Relaxed structures: Ni2AlSb

In Ni2AlSb, every Ni atom was replaced by Co or Cu. Each began in the structure of Ni2AlSb, and the atoms and the lattice relaxed within its symmetry.

Cu2AlSb (Pmn21), held on the lattice of Ni2AlSb, relaxed in PBE (VASP):
{"group": "Pmn2_1", "cell": {"a": 3.86, "b": 5.688, "c": 5.45}, "sites": [["Al", "2a", 0, 0.8978, 0.3796], ["Cu", "2a", 0, 0.2419, 0.6466], ["Cu", "2a", 0, 0.831, 0.8546], ["Sb", "2a", 0, 0.4086, 0.1192]]}
